Crystal record: KNaBeF4 (P63)

The starting structure is that of KLiBeF4 (P6_3), with Li replaced by Na.

How was it computed?
The geometry is from r2SCAN (VASP, 520 eV cutoff) under symmetry constraints. Single-point runs followed with the hybrid HSE06@PBE (GPAW). Values from PBEsol (GPAW) and the machine-learned potential SevenNet-0 follow a separate relaxation.

Computing times, on virtual CPUs of a shared Intel Xeon server
Method | k-points | One run
r2SCAN (VASP) | 6×6×3 | not given
r2SCAN (GPAW) | 6×6×3 | 4.7 min on 4 CPUs
PBEsol (GPAW) | 6×6×3 | 2 min on 2 CPUs
MS2 (VASP) | 6×6×3 | not given
HSE06@PBE (GPAW) | 3×3×2 | 2.4 min on 2 CPUs
SevenNet-0 | n/a | under 1 s on 1 CPU
One run is the wall time to compute the 14-atom cell from scratch, at fixed geometry with those k-points, plus any analysis of its bands, orbitals and charges, which differs between methods.

A machine-learned potential finds that this structure, once disturbed, distorts and gains at least 11 meV per atom.

Where are the atoms?
The crystal is hexagonal (P63). Its primitive cell in fractional coordinates:
a, b, c = 5.286, 5.286, 8.691 Å; α, β, γ = 90°, 90°, 120°
Be 0.6667 0.3333 0.6997
Be 0.3333 0.6667 0.1997
F 0.7314 0.0932 0.7556
F 0.0932 0.3618 0.2556
F 0.6667 0.3333 0.5216
F 0.3333 0.6667 0.0216
F 0.9068 0.6382 0.7556
F 0.2686 0.9068 0.2556
F 0.6382 0.7314 0.2556
F 0.3618 0.2686 0.7556
Na 0.3333 0.6667 0.7784
Na 0.6667 0.3333 0.2784
K 0 0 0.9997
K 0 0 0.4997

Na has 4 F at 2.11 to 2.19 Å; Be has 4 F at 1.55 Å.

What does the calculation predict?
Method | Band gap (eV) | Formation energy (eV/atom) | Volume per atom (Å³) | Harmonic-mean electron mass (m_e)
r2SCAN | 7.01 | −3.255 | 15.02 | 0.662
HSE06@PBE | 8.45 | n/a | n/a | n/a
PBEsol | 6.24 | −2.980 | 15.36 | 0.637
SevenNet-0 | n/a | −3.006 | 15.98 | n/a

In r2SCAN the gap is indirect; the valence edge is mainly F p; the conduction edge is mainly F s and Na s.

What is known of its stability?
At 0 K, SevenNet-0 finds it unstable, with imaginary vibration at the zone centre (down to 32i cm⁻¹).